Relaxed structures: WGeSi

Films of WGeSi with (110) faces were cut to different thicknesses. Each has the bulk's composition, and bare surfaces. The in-plane lattice was held at the bulk's, and all atoms relaxed.

The (110) surface of WGeSi (P4/mmm), 4.6 Å film, relaxed in PBEsol (VASP):
12
Lattice="8.0085 0 0 0 4.6037 0 0 0 15.3019" pbc="T T F"
Ge 1.442 0 6.109
Ge 6.566 0 6.109
W 4.004 0 6.568
Si 2.704 2.302 6.578
Si 5.305 2.302 6.578
W 0 2.302 6.963
W 0 0 8.339
Si 2.704 0 8.724
Si 5.305 0 8.724
W 4.004 2.302 8.734
Ge 1.442 2.302 9.193
Ge 6.566 2.302 9.193

The (110) surface of WGeSi (P4/mmm), 6.9 Å film, relaxed in PBEsol (VASP):
18
Lattice="8.0085 0 0 0 4.6037 0 0 0 17.6037" pbc="T T F"
Ge 1.311 0 6.362
Ge 6.697 0 6.362
Si 2.766 2.302 6.464
Si 5.243 2.302 6.464
W 4.004 0 6.693
W 0 2.302 6.659
W 0 0 8.802
Si 2.697 0 8.802
Si 5.312 0 8.802
Ge 1.366 2.302 8.802
W 4.004 2.302 8.802
Ge 6.643 2.302 8.802
W 4.004 0 10.911
W 0 2.302 10.945
Si 2.766 2.302 11.14
Si 5.243 2.302 11.14
Ge 1.311 0 11.242
Ge 6.697 0 11.242

The (110) surface of WGeSi (P4/mmm), 9.2 Å film, relaxed in PBEsol (VASP):
24
Lattice="8.0085 0 0 0 4.6037 0 0 0 19.9056" pbc="T T F"
Ge 1.315 0 6.314
Ge 6.694 0 6.314
Si 2.772 2.302 6.504
Si 5.237 2.302 6.504
W 0 2.302 6.608
W 4.004 0 6.676
W 0 0 8.776
Si 2.695 0 8.778
Si 5.313 0 8.778
Ge 1.351 2.302 8.787
Ge 6.657 2.302 8.787
W 4.004 2.302 8.875
W 4.004 0 11.03
Ge 1.351 0 11.119
Ge 6.657 0 11.119
W 0 2.302 11.13
Si 2.695 2.302 11.128
Si 5.313 2.302 11.128
W 4.004 2.302 13.23
W 0 0 13.298
Si 2.772 0 13.401
Si 5.237 0 13.401
Ge 1.315 2.302 13.591
Ge 6.694 2.302 13.591
